Relaxed structures: ScNi2B

In ScNi2B, one Ni atom in 18 was replaced by Co, Pd or Ag. All runs used one cell of 36 atoms, in which the atoms and the lattice relaxed.

Co substituting for Ni in ScNi2B (P3212), 1 in 18, relaxed in r2SCAN:
36
Lattice="-7.2826 4.2002 0.0147 0 -8.4003 0 -2.4419 4.2002 7.0778" pbc="T T T"
Co 0 -7.217 0
Ni -2.428 -5.396 0.01
Sc -4.859 -4.195 0.012
Sc 0 -4.212 0
Ni -2.426 -3.009 0.005
Ni 0 -1.188 0
Ni -4.856 1.191 0.009
B -1.166 -6.299 1.169
B -3.637 -2.098 1.181
B -6.076 2.096 1.186
Sc -6.082 -2.104 2.349
Ni -1.409 -4.803 2.357
Ni -3.47 -3.594 2.37
Sc -1.219 -2.098 2.359
Ni -3.816 -0.596 2.362
Ni -5.885 0.6 2.373
Ni -1.054 0.594 2.376
Sc -3.642 2.104 2.364
Ni -6.251 3.606 2.362
B -4.862 -4.194 3.546
B -7.288 -0.005 3.533
B -2.437 -0.005 3.559
Sc -3.642 -2.104 4.743
Ni -5.909 -0.596 4.73
Ni -8.671 0.594 4.716
Ni -3.84 0.6 4.72
Sc -6.082 2.104 4.728
Ni -8.316 3.598 4.735
Ni -3.474 3.606 4.73
Ni -6.255 4.806 4.722
Sc -8.506 6.303 4.734
B -6.087 -2.098 5.911
B -8.558 2.101 5.923
B -3.649 2.096 5.906
Ni -7.297 3.004 7.083
Sc -4.865 4.206 7.081

Co substituting for Ni in ScNi2B (P3212), 1 in 18, relaxed in PBEsol:
36
Lattice="-7.2698 4.1928 0.0164 0 -8.3855 0 -2.4393 4.1928 7.0026" pbc="T T T"
Co 0 -7.217 0
Ni -2.423 -5.38 0.011
Sc -4.851 -4.188 0.012
Sc 0 -4.204 0
Ni 0 -1.182 0
Ni -4.849 1.181 0.012
B -1.164 -6.286 1.157
B -3.629 -2.095 1.168
B -6.064 2.092 1.179
Ni -1.414 -4.791 2.333
Ni -3.456 -3.592 2.346
Sc -6.071 -2.098 2.326
Sc -1.216 -2.094 2.334
Ni -3.817 -0.593 2.337
Sc -3.636 2.102 2.341
Ni -6.25 3.605 2.34
Ni -5.866 0.594 2.352
Ni -1.043 0.592 2.351
B -4.855 -4.187 3.509
B -7.276 -0.004 3.499
B -2.433 -0.004 3.52
Sc -3.638 -2.098 4.693
Ni -5.892 -0.593 4.682
Ni -8.666 0.592 4.668
Ni -3.843 0.594 4.667
Sc -6.073 2.102 4.678
Ni -8.295 3.595 4.686
Ni -3.459 3.605 4.679
Ni -6.253 4.794 4.673
Sc -8.493 6.292 4.685
B -3.645 2.092 5.839
B -6.08 -2.095 5.851
B -8.545 2.099 5.862
Ni -4.86 1.181 7.007
Ni -7.286 3.006 7.008
Sc -4.858 4.197 7.007

Co substituting for Ni in ScNi2B (P3212), 1 in 18, relaxed in r2SCAN+rVV10:
36
Lattice="-7.2706 4.1931 0.0155 0 -8.3862 0 -2.4386 4.1931 7.0468" pbc="T T T"
Co 0 -7.21 0
Ni -2.423 -5.385 0.01
Sc -4.851 -4.188 0.012
Sc 0 -4.204 0
Ni -2.422 -3.008 0.005
Ni 0 -1.184 0
Ni -4.848 1.185 0.01
B -1.164 -6.288 1.165
B -3.631 -2.095 1.176
B -6.065 2.092 1.183
Ni -1.41 -4.793 2.347
Sc -6.072 -2.099 2.34
Sc -1.216 -2.094 2.349
Ni -3.46 -3.589 2.361
Ni -3.813 -0.594 2.351
Ni -5.871 0.598 2.364
Ni -1.048 0.592 2.366
Sc -3.636 2.101 2.355
Ni -6.245 3.602 2.352
B -4.855 -4.187 3.531
B -7.276 -0.004 3.519
B -2.433 -0.004 3.543
Sc -3.637 -2.099 4.722
Ni -5.896 -0.594 4.711
Ni -8.661 0.592 4.696
Ni -3.839 0.598 4.698
Sc -6.074 2.101 4.708
Ni -8.299 3.594 4.716
Ni -3.465 3.602 4.71
Ni -6.249 4.797 4.701
Sc -8.493 6.292 4.714
B -6.078 -2.095 5.886
B -8.545 2.098 5.897
B -3.644 2.092 5.879
Ni -7.286 3.002 7.052
Sc -4.858 4.198 7.05

Pd substituting for Ni in ScNi2B (P3212), 1 in 18, relaxed in r2SCAN:
36
Lattice="-7.2882 4.2196 0.0321 0 -8.4392 0 -2.4606 4.2196 7.1444" pbc="T T T"
Pd 0 -7.254 0
Ni -2.419 -5.424 0.018
Sc -4.823 -4.245 0.023
Sc 0 -4.205 0
Ni -2.41 -3.011 0.015
Ni 0 -1.312 0
B -3.653 -2.116 1.19
B -1.312 -6.325 1.293
B -6.061 2.101 1.251
Ni -1.422 -4.778 2.386
Ni -3.489 -3.597 2.4
Sc -6.078 -2.103 2.432
Sc -1.222 -2.092 2.381
Ni -3.816 -0.611 2.382
Ni -5.881 0.585 2.413
Ni -1.076 0.602 2.432
Sc -3.664 2.116 2.415
Ni -6.262 3.632 2.401
B -4.874 -4.206 3.588
B -7.287 -0.002 3.575
B -2.461 -0.002 3.601
Sc -3.671 -2.103 4.745
Ni -8.673 0.602 4.744
Ni -5.933 -0.611 4.794
Ni -3.868 0.585 4.764
Sc -6.084 2.116 4.762
Ni -3.487 3.632 4.775
Ni -8.327 3.661 4.79
Ni -6.259 4.842 4.777
Sc -8.527 6.347 4.795
B -8.437 2.114 5.883
B -3.688 2.101 5.926
B -6.095 -2.116 5.987
Ni -7.33 3.016 7.158
Sc -4.925 4.194 7.154
Ni -7.338 5.429 7.162

Pd substituting for Ni in ScNi2B (P3212), 1 in 18, relaxed in PBEsol:
36
Lattice="-7.2662 4.2115 0.0304 0 -8.4231 0 -2.4517 4.2115 7.0749" pbc="T T T"
Pd 0 -7.242 0
Ni -2.406 -5.407 0.013
Sc -4.808 -4.237 0.022
Sc 0 -4.196 0
Ni -2.4 -3.013 0.015
Ni 0 -1.3 0
B -3.641 -2.111 1.176
B -6.04 2.099 1.241
B -1.305 -6.317 1.282
Ni -1.425 -4.763 2.357
Ni -3.472 -3.593 2.376
Sc -6.057 -2.098 2.407
Sc -1.216 -2.088 2.362
Ni -3.805 -0.607 2.358
Ni -5.853 0.577 2.386
Ni -1.066 0.592 2.408
Sc -3.652 2.112 2.392
Ni -6.248 3.633 2.373
B -7.265 -0.003 3.534
B -4.859 -4.198 3.553
B -2.453 -0.003 3.571
Sc -3.661 -2.098 4.698
Ni -5.913 -0.607 4.747
Ni -8.652 0.592 4.697
Ni -3.865 0.577 4.719
Sc -6.066 2.112 4.713
Ni -3.47 3.633 4.732
Ni -8.293 3.66 4.748
Ni -6.246 4.83 4.73
Sc -8.502 6.335 4.743
B -8.413 2.106 5.824
B -6.077 -2.111 5.929
B -3.678 2.099 5.864
Ni -7.312 3.016 7.092
Sc -4.91 4.186 7.083
Ni -7.318 5.41 7.09

Pd substituting for Ni in ScNi2B (P3212), 1 in 18, relaxed in r2SCAN+rVV10:
36
Lattice="-7.2715 4.2129 0.0317 0 -8.4259 0 -2.4546 4.2129 7.1183" pbc="T T T"
Pd 0 -7.244 0
Ni -2.412 -5.413 0.017
Sc -4.812 -4.237 0.022
Sc 0 -4.199 0
Ni -2.403 -3.007 0.015
Ni 0 -1.308 0
B -3.645 -2.112 1.185
B -6.046 2.099 1.248
B -1.309 -6.316 1.29
Ni -1.421 -4.767 2.375
Ni -3.479 -3.592 2.39
Sc -6.064 -2.1 2.422
Sc -1.217 -2.089 2.375
Ni -3.808 -0.61 2.375
Ni -5.864 0.58 2.401
Ni -1.072 0.597 2.423
Sc -3.656 2.112 2.407
Ni -6.25 3.629 2.391
B -4.863 -4.2 3.575
B -7.27 -0.002 3.56
B -2.456 -0.002 3.59
Sc -3.662 -2.1 4.728
Ni -8.654 0.597 4.727
Ni -3.862 0.58 4.749
Sc -6.07 2.112 4.743
Ni -5.918 -0.61 4.775
Ni -3.476 3.629 4.759
Ni -8.305 3.659 4.775
Ni -6.247 4.834 4.76
Sc -8.509 6.337 4.775
B -8.417 2.11 5.86
B -3.68 2.099 5.902
B -6.081 -2.112 5.965
Ni -7.314 3.013 7.133
Sc -4.914 4.188 7.128
Ni -7.323 5.418 7.135

Ag substituting for Ni in ScNi2B (P3212), 1 in 18, relaxed in r2SCAN:
36
Lattice="-7.2967 4.2229 0.029 0 -8.4458 0 -2.4602 4.2229 7.1731" pbc="T T T"
Ag 0 -7.272 0
Sc 0 -4.194 0
Ni -2.406 -3.007 0.023
Ni 0 -1.343 0
Ni -4.888 -1.225 0.025
Sc -2.505 -0.04 0.017
B -3.66 -2.123 1.2
B -1.387 -6.331 1.336
B -6.054 2.109 1.256
Ni -1.41 -4.762 2.391
Ni -3.493 -3.599 2.416
Sc -1.216 -2.086 2.393
Ni -3.823 -0.62 2.399
Ni -5.897 0.586 2.418
Ni -1.075 0.606 2.44
Sc -3.684 2.117 2.436
Ni -6.254 3.642 2.4
Sc -6.073 -2.095 2.469
B -4.878 -4.209 3.601
B -7.293 -0.001 3.595
B -2.464 -0.001 3.607
Sc -3.684 -2.095 4.733
Ni -5.934 -0.62 4.803
Ni -8.682 0.606 4.762
Ni -3.86 0.586 4.784
Sc -6.073 2.117 4.766
Ni -3.503 3.642 4.802
Ni -8.347 3.684 4.811
Ni -6.264 4.847 4.786
Sc -8.541 6.359 4.809
B -8.369 2.115 5.866
B -3.703 2.109 5.946
B -6.097 -2.123 6.002
Ni -4.869 -1.225 7.177
Sc -7.252 -0.04 7.185
Ni -7.351 5.439 7.179

Ag substituting for Ni in ScNi2B (P3212), 1 in 18, relaxed in PBEsol:
36
Lattice="-7.2718 4.2146 0.0301 0 -8.4292 0 -2.4532 4.2146 7.1055" pbc="T T T"
Ag 0 -7.253 0
Sc 0 -4.185 0
Ni -2.398 -3.012 0.022
Ni 0 -1.329 0
Ni -4.875 -1.215 0.026
Sc -2.494 -0.041 0.015
B -3.647 -2.119 1.187
B -6.031 2.105 1.248
B -1.375 -6.324 1.325
Ni -1.412 -4.747 2.363
Ni -3.475 -3.595 2.392
Sc -6.053 -2.089 2.449
Sc -1.211 -2.084 2.374
Ni -3.812 -0.612 2.371
Ni -5.868 0.581 2.397
Ni -1.064 0.594 2.418
Sc -3.667 2.114 2.413
Ni -6.239 3.641 2.375
B -4.863 -4.198 3.568
B -7.269 -0.002 3.56
B -2.456 -0.002 3.576
Sc -3.672 -2.089 4.687
Ni -8.662 0.594 4.718
Ni -3.857 0.581 4.739
Sc -6.058 2.114 4.723
Ni -6.25 4.835 4.743
Ni -5.913 -0.612 4.765
Ni -3.486 3.641 4.76
Ni -8.313 3.682 4.772
Sc -8.514 6.345 4.761
B -8.35 2.105 5.81
B -6.078 -2.119 5.949
B -3.694 2.105 5.888
Ni -4.85 -1.215 7.109
Sc -7.231 -0.041 7.121
Ni -7.327 5.418 7.113

Ag substituting for Ni in ScNi2B (P3212), 1 in 18, relaxed in r2SCAN+rVV10:
36
Lattice="-7.28 4.215 0.0308 0 -8.4299 0 -2.4565 4.215 7.1492" pbc="T T T"
Ag 0 -7.261 0
Sc 0 -4.188 0
Ni -2.4 -3.005 0.022
Ni 0 -1.339 0
Ni -4.878 -1.22 0.025
Sc -2.499 -0.039 0.016
B -3.652 -2.12 1.194
B -1.381 -6.319 1.334
B -6.04 2.104 1.255
Ni -1.41 -4.75 2.382
Ni -3.484 -3.591 2.408
Sc -1.212 -2.084 2.387
Ni -3.815 -0.617 2.388
Ni -5.88 0.584 2.414
Ni -1.071 0.601 2.431
Sc -3.674 2.114 2.429
Ni -6.243 3.637 2.392
Sc -6.06 -2.089 2.461
B -4.868 -4.198 3.59
B -7.277 -0.001 3.585
B -2.46 -0.001 3.595
Sc -3.676 -2.089 4.719
Ni -8.665 0.601 4.749
Ni -5.921 -0.617 4.792
Ni -3.857 0.584 4.766
Sc -6.063 2.114 4.751
Ni -3.494 3.637 4.788
Ni -8.326 3.68 4.798
Ni -6.253 4.838 4.772
Sc -8.524 6.346 4.793
B -8.356 2.111 5.846
B -3.696 2.104 5.925
B -6.085 -2.12 5.986
Ni -4.858 -1.22 7.155
Sc -7.238 -0.039 7.164
Ni -7.336 5.425 7.158
